Computed properties of Sc2CoGa2 (Amm2)

Sc2CoGa2 was modelled from Sc2NiGa2 (Amm2) by replacing Ni by Co.

How was it computed?
r2SCAN: meta-GGA DFT (VASP), gave the structure
PBEsol: plane-wave DFT (VASP), relaxed for itself
MACE-MPA-0: machine-learned potential, relaxed for itself

Computing times, on virtual CPUs of a shared Intel Xeon server
Method | k-points | One run
r2SCAN (VASP) | 11×9×9 | not given
PBEsol (VASP) | 11×9×9 | not given
MACE-MPA-0 | n/a | under 1 s on 1 CPU
PBEsol+DMFT (w2dynamics) | 10×8×8 | 5.9 min on 8 CPUs
One run is the wall time to compute the 5-atom cell from scratch, at fixed geometry with those k-points, plus any analysis of its bands, orbitals and charges, which differs between methods. DMFT's k-points and times are for primitive cells, which can have fewer atoms, and one run covers its bands and all the iterations of its loop.

The properties listed below are for a state with no moment on Co. The density of states is a broadened average over interpolated bands, and can be 20% or more from the value at the Fermi level itself.

Where are the atoms?
The crystal is orthorhombic (Amm2). Its primitive cell in JSON:
{"lattice_angstrom": [[0.0, 3.2321, 0.0], [6.3497, 0.0, 2.0765], [6.3497, 0.0, -2.0765]], "species": ["Sc", "Sc", "Co", "Ga", "Ga"], "fractional": [[0.0, 0.0014, 0.0014], [0.0, 0.7446, 0.7446], [0.5, 0.578, 0.578], [0.5, 0.3841, 0.3841], [0.5, 0.1769, 0.1769]]}

What does the calculation predict?
Property | r2SCAN | PBEsol | MACE-MPA-0
Formation energy (eV/atom) | −0.516 | −0.553 | −0.530
Volume per atom (Å³) | 17.05 | 16.65 | 17.15
Bulk modulus (GPa) | n/a | n/a | 82
Density of states at E_F (states/eV per atom) | 0.64 | 0.69 | n/a

It has no band gap in r2SCAN, and the states at the Fermi level are mainly Co d and Sc d. Dynamical mean-field theory (PBEsol+DMFT in w2dynamics; U = 7.3 eV and J = 0.88 eV on Co d) describes the paramagnet at 600 K. Such results depend on U and J. The paramagnet is a Fermi liquid. It has a mass enhancement of 1.2 and no large unscreened d moment.

What is known of its stability?
At 0 K, MACE-MPA-0 finds it unstable, with imaginary vibration in a supercell of 80 atoms (down to 52i cm⁻¹).